Relaxed structures: CsTlZn2Sb2

Films of CsTlZn2Sb2 with (11-20) faces were cut to different thicknesses. Each has the bulk's composition, and bare surfaces. Indices refer to the conventional cell of the ordered crystal (P-3m1). The in-plane lattice was held at the bulk's, and all atoms relaxed.

CsTlZn2Sb2 (P-3m1), relaxed in HSE06:
{"group": "P-3m1", "cell": {"a": 4.565, "c": 11.085}, "sites": [["Cs", "1a", 0, 0, 0], ["Sb", "2d", "1/3", "2/3", 0.2727], ["Tl", "1b", 0, 0, 0.5], ["Zn", "2d", "1/3", "2/3", 0.7166]]}

The (11-20) surface of CsTlZn2Sb2 (P-3m1), 4.5 Å film, relaxed in HSE06:
12
Lattice="11.0862 0 0 0 7.9053 0 0 0 15.26" pbc="T T F"
Cs 0 3.953 5.679
Sb 8.031 1.125 6.137
Sb 3.055 6.781 6.137
Tl 5.543 3.953 6.801
Zn 2.814 1.082 7.334
Zn 8.272 6.823 7.334
Zn 8.272 2.871 7.926
Zn 2.814 5.035 7.926
Tl 5.543 0 8.459
Sb 3.055 2.828 9.124
Sb 8.031 5.077 9.124
Cs 0 0 9.581

The (11-20) surface of CsTlZn2Sb2 (P-3m1), 4.5 Å film, relaxed in PBEsol:
12
Lattice="10.6182 0 0 0 7.829 0 0 0 15.26" pbc="T T F"
Cs 0 3.915 5.935
Sb 7.62 0.979 6.124
Sb 2.998 6.85 6.124
Tl 5.309 3.915 6.752
Zn 2.833 1.215 7.34
Zn 7.786 6.614 7.34
Zn 7.786 2.699 7.92
Zn 2.833 5.13 7.92
Tl 5.309 0 8.508
Sb 2.998 2.936 9.136
Sb 7.62 4.893 9.136
Cs 0 0 9.325

The (11-20) surface of CsTlZn2Sb2 (P-3m1), 4.5 Å film, relaxed in r2SCAN:
12
Lattice="11.0843 0 0 0 7.8571 0 0 0 15.26" pbc="T T F"
Cs 0 3.929 5.84
Sb 8.026 0.97 6.122
Sb 3.058 6.887 6.122
Tl 5.542 3.929 6.798
Zn 2.909 1.194 7.383
Zn 8.175 6.663 7.383
Zn 8.175 2.735 7.878
Zn 2.909 5.122 7.878
Tl 5.542 0 8.462
Sb 3.058 2.958 9.138
Sb 8.026 4.899 9.138
Cs 0 0 9.42

The (11-20) surface of CsTlZn2Sb2 (P-3m1), 6.8 Å film, relaxed in HSE06:
18
Lattice="11.0862 0 0 0 7.9053 0 0 0 17.5201" pbc="T T F"
Cs 0 3.953 5.948
Sb 8.028 1.492 6.267
Sb 3.058 6.413 6.267
Tl 5.543 3.953 6.62
Zn 3.183 0.876 7.094
Zn 7.903 7.029 7.094
Cs 0 0 8.76
Tl 5.543 0 8.76
Zn 8.084 2.191 8.76
Sb 3.08 2.878 8.76
Sb 8.006 5.027 8.76
Zn 3.002 5.714 8.76
Zn 3.183 0.876 10.426
Zn 7.903 7.029 10.426
Tl 5.543 3.953 10.9
Sb 8.028 1.492 11.253
Sb 3.058 6.413 11.253
Cs 0 3.953 11.572

The (11-20) surface of CsTlZn2Sb2 (P-3m1), 6.8 Å film, relaxed in PBEsol:
18
Lattice="10.6182 0 0 0 7.829 0 0 0 17.5201" pbc="T T F"
Cs 0 3.915 6.029
Sb 7.623 1.449 6.283
Sb 2.995 6.38 6.283
Tl 5.309 3.915 6.668
Zn 3.128 0.914 7.116
Zn 7.49 6.915 7.116
Cs 0 0 8.76
Tl 5.309 0 8.76
Zn 7.692 2.137 8.76
Sb 2.935 2.918 8.76
Sb 7.683 4.911 8.76
Zn 2.926 5.692 8.76
Zn 3.128 0.914 10.404
Zn 7.49 6.915 10.404
Tl 5.309 3.915 10.852
Sb 7.623 1.449 11.237
Sb 2.995 6.38 11.237
Cs 0 3.915 11.491

The (11-20) surface of CsTlZn2Sb2 (P-3m1), 6.8 Å film, relaxed in r2SCAN:
18
Lattice="11.0843 0 0 0 7.8571 0 0 0 17.5201" pbc="T T F"
Cs 0 3.929 5.962
Sb 8.022 1.454 6.279
Sb 3.062 6.403 6.279
Tl 5.542 3.929 6.632
Zn 3.208 0.89 7.13
Zn 7.876 6.967 7.13
Cs 0 0 8.76
Tl 5.542 0 8.76
Zn 8.075 2.156 8.76
Sb 3.068 2.897 8.76
Sb 8.017 4.96 8.76
Zn 3.009 5.701 8.76
Zn 3.208 0.89 10.39
Zn 7.876 6.967 10.39
Tl 5.542 3.929 10.888
Sb 8.022 1.454 11.241
Sb 3.062 6.403 11.241
Cs 0 3.929 11.558

The (11-20) surface of CsTlZn2Sb2 (P-3m1), 9.0 Å film, relaxed in HSE06:
24
Lattice="11.0862 0 0 0 7.9053 0 0 0 19.7801" pbc="T T F"
Cs 0 3.953 5.83
Sb 8.075 1.514 6.217
Sb 3.011 6.391 6.217
Tl 5.543 3.953 6.59
Zn 3.279 0.795 7.13
Zn 7.807 7.11 7.13
Zn 8.024 2.421 8.629
Zn 3.062 5.484 8.629
Cs 0 0 8.651
Sb 3.064 2.762 8.771
Sb 8.022 5.144 8.771
Tl 5.543 0 9.041
Tl 5.543 3.953 10.739
Sb 8.022 1.191 11.01
Sb 3.064 6.714 11.01
Cs 0 3.953 11.129
Zn 3.062 1.531 11.151
Zn 8.024 6.374 11.151
Zn 7.807 3.157 12.651
Zn 3.279 4.748 12.651
Tl 5.543 0 13.19
Sb 3.011 2.439 13.563
Sb 8.075 5.467 13.563
Cs 0 0 13.95

The (11-20) surface of CsTlZn2Sb2 (P-3m1), 9.0 Å film, relaxed in PBEsol:
24
Lattice="10.6182 0 0 0 7.829 0 0 0 19.7801" pbc="T T F"
Cs 0 3.915 5.976
Sb 7.624 1.465 6.241
Sb 2.994 6.365 6.241
Tl 5.309 3.915 6.668
Zn 3.325 0.826 7.161
Zn 7.293 7.003 7.161
Cs 0 0 8.571
Zn 7.62 2.351 8.649
Zn 2.998 5.478 8.649
Sb 2.89 2.777 8.765
Sb 7.728 5.052 8.765
Tl 5.309 0 9.123
Tl 5.309 3.915 10.657
Sb 7.728 1.138 11.015
Sb 2.89 6.691 11.015
Zn 2.998 1.564 11.132
Zn 7.62 6.266 11.132
Cs 0 3.915 11.209
Zn 7.293 3.088 12.619
Zn 3.325 4.741 12.619
Tl 5.309 0 13.113
Sb 2.994 2.45 13.539
Sb 7.624 5.379 13.539
Cs 0 0 13.805

The (11-20) surface of CsTlZn2Sb2 (P-3m1), 9.0 Å film, relaxed in r2SCAN:
24
Lattice="11.0843 0 0 0 7.8571 0 0 0 19.7801" pbc="T T F"
Cs 0 3.929 5.884
Sb 8.035 1.468 6.242
Sb 3.049 6.39 6.242
Tl 5.542 3.929 6.652
Zn 3.275 0.829 7.16
Zn 7.809 7.028 7.16
Cs 0 0 8.647
Zn 8.026 2.382 8.642
Zn 3.059 5.475 8.642
Sb 3.019 2.779 8.779
Sb 8.066 5.078 8.779
Tl 5.542 0 8.985
Tl 5.542 3.929 10.795
Sb 8.066 1.15 11.001
Sb 3.019 6.707 11.001
Zn 3.059 1.546 11.138
Cs 0 3.929 11.133
Zn 8.026 6.311 11.138
Zn 7.809 3.099 12.62
Zn 3.275 4.758 12.62
Tl 5.542 0 13.128
Sb 3.049 2.461 13.538
Sb 8.035 5.396 13.538
Cs 0 0 13.897

The (11-20) surface of CsTlZn2Sb2 (P-3m1), 11.3 Å film, relaxed in HSE06:
30
Lattice="11.0862 0 0 0 7.9053 0 0 0 22.0402" pbc="T T F"
Cs 0 3.953 5.837
Sb 8.018 1.503 6.219
Sb 3.068 6.403 6.219
Tl 5.543 3.953 6.617
Zn 3.246 0.828 7.101
Zn 7.84 7.077 7.101
Cs 0 0 8.568
Zn 8.028 2.424 8.628
Zn 3.059 5.482 8.628
Sb 3.057 2.773 8.759
Sb 8.029 5.133 8.759
Tl 5.543 0 8.976
Sb 8.125 1.291 11.02
Zn 3.092 1.355 11.02
Cs 0 3.953 11.02
Tl 5.543 3.953 11.02
Sb 2.961 6.614 11.02
Zn 7.994 6.55 11.02
Tl 5.543 0 13.064
Sb 3.057 2.773 13.281
Sb 8.029 5.133 13.281
Zn 8.028 2.424 13.412
Zn 3.059 5.482 13.412
Cs 0 0 13.472
Zn 3.246 0.828 14.939
Zn 7.84 7.077 14.939
Tl 5.543 3.953 15.423
Sb 8.018 1.503 15.821
Sb 3.068 6.403 15.821
Cs 0 3.953 16.203

The (11-20) surface of CsTlZn2Sb2 (P-3m1), 11.3 Å film, relaxed in PBEsol:
30
Lattice="10.6182 0 0 0 7.829 0 0 0 22.0402" pbc="T T F"
Cs 0 3.915 5.994
Sb 7.559 1.456 6.255
Sb 3.059 6.373 6.255
Tl 5.309 3.915 6.694
Zn 3.273 0.864 7.135
Zn 7.346 6.965 7.135
Cs 0 0 8.526
Zn 7.612 2.366 8.65
Zn 3.006 5.463 8.65
Sb 2.934 2.785 8.777
Sb 7.684 5.044 8.777
Tl 5.309 0 9.067
Sb 7.838 1.264 11.02
Zn 3.011 1.362 11.02
Cs 0 3.915 11.02
Tl 5.309 3.915 11.02
Zn 7.608 6.467 11.02
Sb 2.78 6.565 11.02
Tl 5.309 0 12.973
Sb 2.934 2.785 13.263
Sb 7.684 5.044 13.263
Zn 7.612 2.366 13.39
Zn 3.006 5.463 13.39
Cs 0 0 13.514
Zn 3.273 0.864 14.905
Zn 7.346 6.965 14.905
Tl 5.309 3.915 15.346
Sb 7.559 1.456 15.786
Sb 3.059 6.373 15.786
Cs 0 3.915 16.046

The (11-20) surface of CsTlZn2Sb2 (P-3m1), 11.3 Å film, relaxed in r2SCAN:
30
Lattice="11.0843 0 0 0 7.8571 0 0 0 22.0402" pbc="T T F"
Cs 0 3.929 5.882
Sb 7.99 1.469 6.246
Sb 3.094 6.388 6.246
Tl 5.542 3.929 6.668
Zn 3.266 0.841 7.144
Zn 7.818 7.016 7.144
Cs 0 0 8.571
Zn 8.025 2.391 8.643
Zn 3.059 5.466 8.643
Sb 3.038 2.777 8.776
Sb 8.046 5.08 8.776
Tl 5.542 0 8.976
Sb 8.154 1.272 11.02
Zn 3.087 1.355 11.02
Cs 0 3.929 11.02
Tl 5.542 3.929 11.02
Zn 7.997 6.502 11.02
Sb 2.931 6.585 11.02
Tl 5.542 0 13.064
Sb 3.038 2.777 13.264
Sb 8.046 5.08 13.264
Zn 8.025 2.391 13.397
Zn 3.059 5.466 13.397
Cs 0 0 13.469
Zn 3.266 0.841 14.897
Zn 7.818 7.016 14.897
Tl 5.542 3.929 15.372
Sb 7.99 1.469 15.794
Sb 3.094 6.388 15.794
Cs 0 3.929 16.158
